Relaxed structures: PtCo3Al4

In PtCo3Al4, a fraction x of the Co atoms was replaced by Ru. Every composition used one cell of 16 atoms with 6 of these sites, and the atoms and the lattice relaxed.

PtCo2RuAl4 (I4/mmm), spin-polarized, relaxed in PBEsol (VASP):
{"group": "I4/mmm", "cell": {"a": 4.15, "c": 23.233}, "sites": [["Al", "8g", 0, 0.5, 0.0592], ["Al", "8g", 0, 0.5, 0.1805], ["Co", "2a", 0, 0, 0], ["Co", "2b", 0, 0, 0.5], ["Co", "4e", 0, 0, 0.3782], ["Pt", "4e", 0, 0, 0.2505], ["Ru", "4e", 0, 0, 0.1218]]}

Pt2Co3Ru3Al8 (I4/mmm), relaxed in PBEsol (VASP):
{"group": "I4/mmm", "cell": {"a": 4.173, "c": 23.38}, "sites": [["Al", "8g", 0, 0.5, 0.0606], ["Al", "8g", 0, 0.5, 0.1811], ["Co", "2b", 0, 0, 0.5], ["Co", "4e", 0, 0, 0.124], ["Pt", "4e", 0, 0, 0.249], ["Ru", "2a", 0, 0, 0], ["Ru", "4e", 0, 0, 0.3766]]}

Pt2CoRu5Al8 (I4/mmm), relaxed in PBEsol (VASP):
{"group": "I4/mmm", "cell": {"a": 4.226, "c": 23.615}, "sites": [["Al", "8g", 0, 0.5, 0.0603], ["Al", "8g", 0, 0.5, 0.1819], ["Co", "2a", 0, 0, 0], ["Pt", "4e", 0, 0, 0.2497], ["Ru", "2b", 0, 0, 0.5], ["Ru", "4e", 0, 0, 0.1231], ["Ru", "4e", 0, 0, 0.376]]}

PtRu3Al4 (P4/mmm), relaxed in r2SCAN (VASP):
{"group": "P4/mmm", "cell": {"a": 3.011, "c": 11.894}, "sites": [["Al", "2h", 0.5, 0.5, 0.123], ["Al", "2h", 0.5, 0.5, 0.3645], ["Pt", "1b", 0, 0, 0.5], ["Ru", "1a", 0, 0, 0], ["Ru", "2g", 0, 0, 0.2499]]}

PtRu3Al4 (P4/mmm), relaxed in PBEsol (VASP):
{"group": "P4/mmm", "cell": {"a": 3.006, "c": 11.857}, "sites": [["Al", "2h", 0.5, 0.5, 0.1228], ["Al", "2h", 0.5, 0.5, 0.3649], ["Pt", "1b", 0, 0, 0.5], ["Ru", "1a", 0, 0, 0], ["Ru", "2g", 0, 0, 0.2497]]}
